Computed properties of NaScBi2P2 (Pm)

This crystal was built from NaScSb4 (Pm; itself made from CaSb2 by substitution) by replacing 50% of the Sb by Bi in an ordered pattern, then replacing Sb by P.

The geometry is from PBE (VASP, 450 eV cutoff) under symmetry constraints.

Computing times, on virtual CPUs of a shared Intel Xeon (Granite Rapids) server
Method | k-points | One run
PBE (VASP) | 9×9×5 | 4.9 min on 1 CPU
One run is the wall time to compute the 6-atom cell from scratch, at fixed geometry with those k-points, plus any analysis of its bands, orbitals and charges, which differs between methods.

An atom moved by 0.8 Å as the cell relaxed, so its bonds may not be those that it was built with. The cell's proportions changed by 51% as it relaxed. The density of states is a broadened average over interpolated bands, and can be 20% or more from the value at the Fermi level itself. In a related crystal, the density of states at E_F still moved on a denser k-mesh. The formation energy's elemental references include orthorhombic P.

The crystal is monoclinic, Pm (No. 6), with a = 3.887 Å, b = 3.688 Å, c = 10.910 Å, β = 99.6°. Its sites are Na 1b (0.609, 1/2, 0.7443); Sc 1a (0.390, 0, 0.2769); Bi 1a (0.765, 0, 0.0117), 1a (0.015, 0, 0.5407); P 1b (0.301, 1/2, 0.0887), 1b (0.919, 1/2, 0.3377).

Formation energy (eV/atom): PBE gives −0.363
Volume per atom (Å³): PBE gives 25.70
Density of states at E_F (states/eV per atom): PBE gives 0.51

It has no band gap in PBE, and the states at the Fermi level are mainly Bi p, P p and Sc d. PBE in our DFT code has no result, as it relaxes the crystal to another structure. PBEsol in our DFT code has no result, as it relaxes the crystal to another structure.